Relaxed structures: PtPdSi2

In PtPdSi2, every Pt atom was replaced by Co, Ni or Ir. Each began in the structure of PtPdSi2, and the atoms and the lattice relaxed within its symmetry.

CoPdSi2 (Pmc21), relaxed in LDA (VASP):
{"group": "Pmc2_1", "cell": {"a": 3.211, "b": 5.951, "c": 5.303}, "sites": [["Co", "2a", 0, 0.0515, 0.5055], ["Pd", "2b", 0.5, 0.4371, 0.4996], ["Si", "2a", 0, 0.2964, 0.1784], ["Si", "2b", 0.5, 0.1501, 0.813]]}

NiPdSi2 (Pmc21), relaxed in LDA (VASP):
{"group": "Pmc2_1", "cell": {"a": 3.366, "b": 5.794, "c": 5.314}, "sites": [["Ni", "2a", 0, 0.0559, 0.5073], ["Pd", "2b", 0.5, 0.4325, 0.496], ["Si", "2a", 0, 0.3082, 0.1754], ["Si", "2b", 0.5, 0.1474, 0.8178]]}

CoPdSi2 (Pmc21), held on the lattice of PtPdSi2, relaxed in LDA (VASP):
{"group": "Pmc2_1", "cell": {"a": 3.545, "b": 5.946, "c": 5.521}, "sites": [["Co", "2a", 0, 0.0419, 0.4979], ["Pd", "2b", 0.5, 0.435, 0.5032], ["Si", "2a", 0, 0.308, 0.1846], ["Si", "2b", 0.5, 0.1421, 0.8108]]}
